Relaxed structures: Ge7Si3

One point defect at a time was put into Ge7Si3: Ge vacancy (site 3 of 7); Ge vacancy (site 7 of 7). The perfect cell has 30 atoms. Its lattice was held, and the atoms relaxed.

A neutral Ge vacancy (site 3 of 7) in Ge7Si3 (Cm), 30-atom cell, relaxed in PBE (GPAW):
29
Lattice="0.002 -6.018 3.4764 0.001 0.0017 6.9499 -16.3578 -0.0047 -2.3142" pbc="T T T"
Si -9.68 -0.002 -0.016
Si -7.285 -0.002 -0.016
Ge -0.084 0 -0.003
Ge -13.933 -2.02 1.159
Ge -6.536 -2.007 1.162
Ge -4.033 -2.006 1.152
Si -3.484 -4.234 2.183
Ge -13.018 -4.007 2.325
Ge -10.488 -4.001 2.333
Ge -1.02 -4.042 2.297
Ge -13.042 -0.003 2.314
Ge -10.507 -0.002 2.312
Ge -1.01 0 2.338
Si -3.47 0 2.553
Si -9.674 -1.979 3.496
Si -7.274 -1.982 3.494
Ge -0.099 -2.012 3.468
Ge -13.932 -4.004 4.634
Ge -6.535 -4.013 4.638
Ge -4.032 -4.013 4.627
Ge -13.915 -0.002 4.648
Ge -6.325 0 4.645
Si -3.484 -1.785 5.657
Ge -13.018 -2.016 5.8
Ge -10.488 -2.021 5.807
Ge -1.02 -1.975 5.771
Ge -0.098 -4.004 6.943
Si -9.673 -4.042 6.972
Si -7.273 -4.038 6.969

A neutral Ge vacancy (site 7 of 7) in Ge7Si3 (Cm), 30-atom cell, relaxed in PBE (GPAW):
29
Lattice="0.002 -6.018 3.4764 0.001 0.0017 6.9499 -16.3578 -0.0047 -2.3142" pbc="T T T"
Si -9.816 -0.002 0.042
Si -7.42 -0.002 0.023
Ge -16.299 -2.016 1.121
Ge -4.067 -2.013 1.147
Ge -13.788 -2.041 1.191
Ge -6.603 -2.013 1.167
Ge -13.178 -4.381 2.163
Ge -0.773 0 2.232
Ge -10.629 -4.038 2.335
Si -3.262 -4.032 2.305
Ge -0.802 -4.044 2.293
Si -3.246 0 2.277
Ge -10.67 -0.002 2.38
Ge -13.251 -0.003 2.752
Si -9.823 -2.011 3.498
Si -7.426 -2.015 3.48
Ge -16.298 -4.009 4.596
Ge -6.602 -4.008 4.642
Ge -4.066 -4.007 4.623
Ge -16.077 -0.003 4.567
Ge -6.627 -0.001 4.637
Ge -4.081 0 4.605
Ge -13.787 -3.983 4.666
Ge -13.178 -1.643 5.638
Ge -10.629 -1.984 5.81
Si -3.262 -1.987 5.779
Ge -0.802 -1.973 5.767
Si -9.822 -4.01 6.973
Si -7.425 -4.005 6.956
